Relaxed structures: NbW3Mo

A uniaxial stress strained NbW3Mo along [010]. Positive strain is tensile. Indices refer to the conventional cell of the ordered crystal (Fmm2). The atoms and the rest of the lattice relaxed, so that the only stress is the imposed one.

NbW3Mo (Fmm2), relaxed in r2SCAN (VASP):
{"group": "Fmm2", "cell": {"a": 3.184, "b": 4.508, "c": 22.632}, "sites": [["Mo", "4a", 0, 0, 0.0007], ["Nb", "4a", 0, 0, 0.8001], ["W", "4a", 0, 0, 0.1972], ["W", "4a", 0, 0, 0.403], ["W", "4a", 0, 0, 0.599]]}

NbW3Mo (Fmm2), relaxed in PBEsol (VASP):
{"group": "Fmm2", "cell": {"a": 3.165, "b": 4.48, "c": 22.474}, "sites": [["Mo", "4a", 0, 0, 0.0006], ["Nb", "4a", 0, 0, 0.8002], ["W", "4a", 0, 0, 0.1974], ["W", "4a", 0, 0, 0.4028], ["W", "4a", 0, 0, 0.599]]}

NbW3Mo (Fmm2), +1% uniaxial strain along [010], relaxed in r2SCAN (VASP):
{"group": "Fmm2", "cell": {"a": 3.177, "b": 4.553, "c": 22.541}, "sites": [["Mo", "4a", 0, 0, 0.0007], ["Nb", "4a", 0, 0, 0.8001], ["W", "4a", 0, 0, 0.1972], ["W", "4a", 0, 0, 0.4029], ["W", "4a", 0, 0, 0.5991]]}

NbW3Mo (Fmm2), +1% uniaxial strain along [010], relaxed in PBEsol (VASP):
{"group": "Fmm2", "cell": {"a": 3.158, "b": 4.525, "c": 22.387}, "sites": [["Mo", "4a", 0, 0, 0.0006], ["Nb", "4a", 0, 0, 0.8002], ["W", "4a", 0, 0, 0.1974], ["W", "4a", 0, 0, 0.4028], ["W", "4a", 0, 0, 0.599]]}

NbW3Mo (Fmm2), +2% uniaxial strain along [010], relaxed in r2SCAN (VASP):
{"group": "Fmm2", "cell": {"a": 3.171, "b": 4.599, "c": 22.45}, "sites": [["Mo", "4a", 0, 0, 0.0006], ["Nb", "4a", 0, 0, 0.8002], ["W", "4a", 0, 0, 0.1972], ["W", "4a", 0, 0, 0.4029], ["W", "4a", 0, 0, 0.5991]]}

NbW3Mo (Fmm2), +2% uniaxial strain along [010], relaxed in PBEsol (VASP):
{"group": "Fmm2", "cell": {"a": 3.152, "b": 4.57, "c": 22.302}, "sites": [["Mo", "4a", 0, 0, 0.0006], ["Nb", "4a", 0, 0, 0.8002], ["W", "4a", 0, 0, 0.1975], ["W", "4a", 0, 0, 0.4028], ["W", "4a", 0, 0, 0.599]]}

NbW3Mo (Fmm2), +3% uniaxial strain along [010], relaxed in r2SCAN (VASP):
{"group": "Fmm2", "cell": {"a": 3.166, "b": 4.644, "c": 22.36}, "sites": [["Mo", "4a", 0, 0, 0.0006], ["Nb", "4a", 0, 0, 0.8002], ["W", "4a", 0, 0, 0.1972], ["W", "4a", 0, 0, 0.4029], ["W", "4a", 0, 0, 0.5991]]}

NbW3Mo (Fmm2), +3% uniaxial strain along [010], relaxed in PBEsol (VASP):
{"group": "Fmm2", "cell": {"a": 3.146, "b": 4.615, "c": 22.219}, "sites": [["Mo", "4a", 0, 0, 0.0005], ["Nb", "4a", 0, 0, 0.8002], ["W", "4a", 0, 0, 0.1975], ["W", "4a", 0, 0, 0.4027], ["W", "4a", 0, 0, 0.5991]]}

NbW3Mo (Fmm2), +3% uniaxial strain along [010], other dimensions held, relaxed in r2SCAN (VASP):
{"group": "Fmm2", "cell": {"a": 3.184, "b": 4.644, "c": 22.631}, "sites": [["Mo", "4a", 0, 0, 0.0007], ["Nb", "4a", 0, 0, 0.8001], ["W", "4a", 0, 0, 0.197], ["W", "4a", 0, 0, 0.4031], ["W", "4a", 0, 0, 0.5991]]}

NbW3Mo (Fmm2), +3% uniaxial strain along [010], other dimensions held, relaxed in PBEsol (VASP):
{"group": "Fmm2", "cell": {"a": 3.165, "b": 4.615, "c": 22.474}, "sites": [["Mo", "4a", 0, 0, 0.0006], ["Nb", "4a", 0, 0, 0.8002], ["W", "4a", 0, 0, 0.1972], ["W", "4a", 0, 0, 0.4029], ["W", "4a", 0, 0, 0.599]]}
